Relaxed structures: MnFe

In MnFe, every Fe atom was replaced by Co or Ni. Each began in the structure of MnFe, and the atoms and the lattice relaxed within its symmetry.

MnFe (P-6m2), relaxed in LDA (GPAW):
{"group": "P-6m2", "cell": {"a": 2.424, "c": 3.852}, "sites": [["Fe", "1d", "1/3", "2/3", 0.5], ["Mn", "1a", 0, 0, 0]]}

MnFe (P-6m2), relaxed in OFR2 (VASP):
{"group": "P-6m2", "cell": {"a": 2.443, "c": 3.887}, "sites": [["Fe", "1d", "1/3", "2/3", 0.5], ["Mn", "1a", 0, 0, 0]]}

MnFe (P-6m2), relaxed in LAK (VASP):
{"group": "P-6m2", "cell": {"a": 2.48, "c": 3.959}, "sites": [["Fe", "1d", "1/3", "2/3", 0.5], ["Mn", "1a", 0, 0, 0]]}

MnCo (P-6m2), relaxed in r2SCAN (VASP):
{"group": "P-6m2", "cell": {"a": 2.441, "c": 3.915}, "sites": [["Co", "1d", "1/3", "2/3", 0.5], ["Mn", "1a", 0, 0, 0]]}

MnCo (P-6m2), relaxed in LDA (GPAW):
{"group": "P-6m2", "cell": {"a": 2.419, "c": 3.869}, "sites": [["Co", "1d", "1/3", "2/3", 0.5], ["Mn", "1a", 0, 0, 0]]}

MnCo (P-6m2), relaxed in OFR2 (VASP):
{"group": "P-6m2", "cell": {"a": 2.435, "c": 3.9}, "sites": [["Co", "1d", "1/3", "2/3", 0.5], ["Mn", "1a", 0, 0, 0]]}

MnCo (P-6m2), relaxed in LAK (VASP):
{"group": "P-6m2", "cell": {"a": 2.47, "c": 3.984}, "sites": [["Co", "1d", "1/3", "2/3", 0.5], ["Mn", "1a", 0, 0, 0]]}

MnNi (P-6m2), not the ground state, relaxed in r2SCAN (VASP) (doubtful):
{"group": "P-6m2", "cell": {"a": 2.438, "c": 4.027}, "sites": [["Mn", "1a", 0, 0, 0], ["Ni", "1d", "1/3", "2/3", 0.5]]}

MnNi (P-6m2), not the ground state, relaxed in LAK (VASP) (doubtful):
{"group": "P-6m2", "cell": {"a": 2.469, "c": 4.103}, "sites": [["Mn", "1a", 0, 0, 0], ["Ni", "1d", "1/3", "2/3", 0.5]]}
